Relaxed structures: Mo2RuNiSi2

The Ni and Ru atoms of Mo2RuNiSi2 were arranged in different patterns on the sites that they share. All patterns used one cell of 24 atoms with 8 of these sites, and the atoms and the lattice relaxed.

Mo2RuNiSi2 (R3m), spin-polarized, relaxed in r2SCAN (VASP):
{"group": "R3m", "cell": {"a": 4.033, "c": 19.564}, "sites": [["Mo", "3a", 0, 0, 0.1234], ["Mo", "3a", 0, 0, 0.628], ["Ni", "3a", 0, 0, 0.0006], ["Ru", "3a", 0, 0, 0.4994], ["Si", "3a", 0, 0, 0.3707], ["Si", "3a", 0, 0, 0.8778]]}

Mo2RuNiSi2 (R3m), spin-polarized, relaxed in PBEsol (GPAW):
{"group": "R3m", "cell": {"a": 3.998, "c": 19.56}, "sites": [["Mo", "3a", 0, 0, 0.1228], ["Mo", "3a", 0, 0, 0.6269], ["Ni", "3a", 0, 0, 0.0002], ["Ru", "3a", 0, 0, 0.5], ["Si", "3a", 0, 0, 0.3713], ["Si", "3a", 0, 0, 0.8788]]}

Mo2RuNiSi2 (P-4m2), relaxed in r2SCAN (VASP):
{"group": "P-4m2", "cell": {"a": 4.003, "c": 5.691}, "sites": [["Mo", "2g", 0, 0.5, 0.7613], ["Ni", "1a", 0, 0, 0], ["Ru", "1c", 0.5, 0.5, 0.5], ["Si", "2g", 0, 0.5, 0.2386]]}

Mo2RuNiSi2 (P-4m2), relaxed in PBEsol (GPAW):
{"group": "P-4m2", "cell": {"a": 3.979, "c": 5.686}, "sites": [["Mo", "2g", 0, 0.5, 0.7604], ["Ni", "1a", 0, 0, 0], ["Ru", "1c", 0.5, 0.5, 0.5], ["Si", "2g", 0, 0.5, 0.2391]]}

Mo2RuNiSi2 (Ima2), relaxed in PBEsol (GPAW):
{"group": "Ima2", "cell": {"a": 7.992, "b": 7.998, "c": 11.275}, "sites": [["Mo", "4b", 0.25, 0.0047, 0.6197], ["Mo", "4b", 0.25, 0.0055, 0.1235], ["Mo", "8c", 0.005, 0.2464, 0.371], ["Ni", "4a", 0, 0, 0.4953], ["Ni", "4b", 0.25, 0.247, 0.2464], ["Ru", "4a", 0, 0, 0.9965], ["Ru", "4b", 0.25, 0.7499, 0.7464], ["Si", "4b", 0.25, 0.0022, 0.3761], ["Si", "4b", 0.25, 0.0084, 0.8672], ["Si", "8c", 0.0052, 0.242, 0.6205]]}

Mo2RuNiSi2 (F-43m), spin-polarized, relaxed in PBEsol (GPAW):
{"group": "F-43m", "cell": {"a": 11.303}, "sites": [["Mo", "4a", 0, 0, 0], ["Mo", "4b", 0, 0, 0.5], ["Mo", "24g", 0.0039, 0.25, 0.75], ["Ni", "16e", 0.1256, 0.1256, 0.6256], ["Ru", "16e", 0.125, 0.125, 0.125], ["Si", "4c", 0.25, 0.25, 0.25], ["Si", "4d", 0.25, 0.25, 0.75], ["Si", "24f", 0, 0, 0.2578]]}
